Relaxed structures: In2Ge2O7

Films of In2Ge2O7 with (110) faces were cut to different thicknesses. Each has the bulk's composition, and bare surfaces. The in-plane lattice was held at the bulk's, and all atoms relaxed.

The (110) surface of In2Ge2O7 (C2/m), 5.3 Å film, relaxed in PBE (VASP):
11
Lattice="5.0091 0 0 -0.7327 5.5701 0 0 0 17.3597" pbc="T T F"
O 3.507 3.539 6.44
O 1.548 1.115 6.467
In -0.144 4.962 7.184
Ge 2.417 2.428 7.318
O 1.234 3.569 8.087
O 3.237 1.655 8.68
O -0.502 5.311 9.272
Ge 4.058 0.882 10.041
In 0.877 3.918 10.176
O -0.082 2.195 10.893
O 2.235 5.341 10.92

The (110) surface of In2Ge2O7 (C2/m), 10.6 Å film, relaxed in PBE (VASP):
22
Lattice="5.0091 0 0 -0.7327 5.5701 0 0 0 22.6783" pbc="T T F"
O 3.437 3.635 6.376
O 1.634 1.096 6.646
In -0.109 4.906 7.202
Ge 2.472 2.494 7.37
O 1.285 3.581 8.223
O 3.678 1.933 8.556
O 4.239 5.075 9.21
Ge 4.017 0.844 9.895
In 0.715 3.861 10.325
O 2.578 0.176 10.666
O -0.027 1.903 10.955
O 2.225 3.062 11.723
O -0.38 4.788 12.012
In 1.483 1.103 12.353
Ge 3.19 4.121 12.784
O 2.235 5.459 13.468
O 3.53 3.032 14.122
O 0.913 1.383 14.455
Ge -0.274 2.47 15.308
In 2.307 0.058 15.476
O 0.564 3.869 16.032
O 3.77 1.33 16.303

The (110) surface of In2Ge2O7 (C2/m), 16.0 Å film, relaxed in PBE (VASP):
33
Lattice="5.0091 0 0 -0.7327 5.5701 0 0 0 27.9969" pbc="T T F"
O 3.441 3.626 6.36
O 1.638 1.111 6.618
In -0.112 4.921 7.16
Ge 2.463 2.505 7.364
O 1.27 3.601 8.199
O 3.607 1.973 8.615
O 4.244 5.124 9.153
Ge 4.029 0.854 9.91
In 0.698 3.89 10.302
O 2.601 0.17 10.714
O -0.021 1.954 10.933
O 2.165 3.091 11.822
O -0.515 4.934 11.836
In 1.454 1.105 12.362
Ge 3.164 4.225 12.759
O 2.159 5.445 13.576
O 3.97 3.31 13.998
O 0.772 1.174 14.421
Ge -0.233 2.395 15.238
In 1.477 5.514 15.635
O 3.446 1.686 16.161
O 0.766 3.528 16.175
O 2.952 4.665 17.064
O 1.063 0.88 17.283
In 2.233 2.73 17.695
Ge 4.643 0.196 18.087
O 3.696 1.496 18.843
O 4.333 4.647 19.382
O 1.661 3.018 19.798
Ge 0.467 4.114 20.633
In 3.042 1.699 20.837
O 1.293 5.509 21.379
O 4.499 2.994 21.637
